Crystal record: In7P3N2Sb2 (R3m)

In7P3N2Sb2 was modelled from In7P3As2Sb2 (R3m; itself made from InSb by substitution) by replacing As by N.

Method
Our DFT code relaxed the cell in r2SCAN, with our DFT code's soft PAW datasets, plane waves to 500 eV, Gaussian smearing of 0.1 eV. A copy was also relaxed with the hybrid HSE06 (our DFT code) and PBEsol (our DFT code).

Computing times, on virtual CPUs of a shared AMD EPYC server
Method | k-points | One run
r2SCAN (our DFT code) | 8×8×8 | 3.2 min on 2 CPUs
PBEsol (our DFT code) | 8×8×8 | 3.3 min on 1 CPU
MS-B86bl (VASP) | 8×8×8 | not given
HSE06 (our DFT code) | 8×8×8 | 2.9 min on 16 CPUs
One run is the wall time to compute the 14-atom cell from scratch, at fixed geometry with those k-points, plus any analysis of its bands, orbitals and charges, which differs between methods.

The formation energy's elemental references include orthorhombic P. HSE06 tends to make a metal's bands too wide and its moments too large, so a GGA is often nearer to measurement. The density of states is a broadened average over interpolated bands, and can be 20% or more from the value at the Fermi level itself.

Properties
Formation energy (eV/atom): r2SCAN gives −0.022, HSE06 gives 0.061, PBEsol gives 0.103
Volume per atom (Å³): r2SCAN gives 24.97, HSE06 gives 24.84, PBEsol gives 24.59
Density of states within 0.4 eV of E_F (states/eV per atom): r2SCAN gives 0.07, HSE06 gives 0.06, PBEsol gives 0.12
Highest phonon at Γ (cm⁻¹): r2SCAN gives 518, PBEsol gives 503

It has no band gap in r2SCAN. It has none in HSE06 either.

Stability
At 0 K, r2SCAN finds no imaginary vibration at the zone centre, though the machine-learned potential MACE-MPA-0 finds a vibration that is very soft or unstable.

Structure
data_In7P3N2Sb2
_symmetry_space_group_name_H-M 'R3m'
_symmetry_Int_Tables_number 160
_cell_length_a 4.108
_cell_length_b 4.108
_cell_length_c 71.772
_cell_angle_alpha 90
_cell_angle_beta 90
_cell_angle_gamma 120
loop_
_atom_site_label
_atom_site_fract_x
_atom_site_fract_y
_atom_site_fract_z
P1 0 0 0.0242
P2 0 0 0.1867
P3 0 0 0.9014
N1 0 0 0.6111
N2 0 0 0.3148
In1 0 0 0.988
In2 0 0 0.7028
In3 0 0 0.4278
In4 0 0 0.1518
In5 0 0 0.8663
In6 0 0 0.5811
In7 0 0 0.2849
Sb1 0 0 0.7426
Sb2 0 0 0.4665